Relaxed structures: NbP

Superlattices of NbP and NbAs were built with (100) interfaces. Each has n planes of P and then n of As, and n was varied. Each stands free: its atoms and lattice relaxed, so the two kinds of layer share one in-plane lattice. The two pure crystals are given unstrained, in the same structure.

NbP (I41md), relaxed in r2SCAN (VASP):
{"group": "I4_1md", "cell": {"a": 3.349, "c": 11.492}, "sites": [["Nb", "4a", 0, 0, 0.2502], ["P", "4a", 0, 0, 0.6672]]}

Nb2AsP (Pmm2), 1 + 1 superlattice, relaxed in PBEsol (GPAW):
{"group": "Pmm2", "cell": {"a": 3.373, "b": 3.377, "c": 11.475}, "sites": [["As", "1a", 0, 0, 0.9213], ["As", "1c", 0.5, 0, 0.6638], ["Nb", "1a", 0, 0, 0.4909], ["Nb", "1b", 0, 0.5, 0.7497], ["Nb", "1c", 0.5, 0, 0.2499], ["Nb", "1d", 0.5, 0.5, 0.0089], ["P", "1b", 0, 0.5, 0.1713], ["P", "1d", 0.5, 0.5, 0.4137]]}

Nb2AsP (Pmm2), 1 + 1 superlattice, relaxed in r2SCAN (VASP):
{"group": "Pmm2", "cell": {"a": 3.407, "b": 3.407, "c": 11.665}, "sites": [["As", "1a", 0, 0, 0.921], ["As", "1c", 0.5, 0, 0.6637], ["Nb", "1a", 0, 0, 0.4915], ["Nb", "1b", 0, 0.5, 0.7499], ["Nb", "1c", 0.5, 0, 0.2501], ["Nb", "1d", 0.5, 0.5, 0.0091], ["P", "1b", 0, 0.5, 0.1707], ["P", "1d", 0.5, 0.5, 0.4135]]}

NbAs (I41md), relaxed in r2SCAN (VASP):
{"group": "I4_1md", "cell": {"a": 3.467, "c": 11.807}, "sites": [["As", "4a", 0, 0, 0.6675], ["Nb", "4a", 0, 0, 0.2498]]}
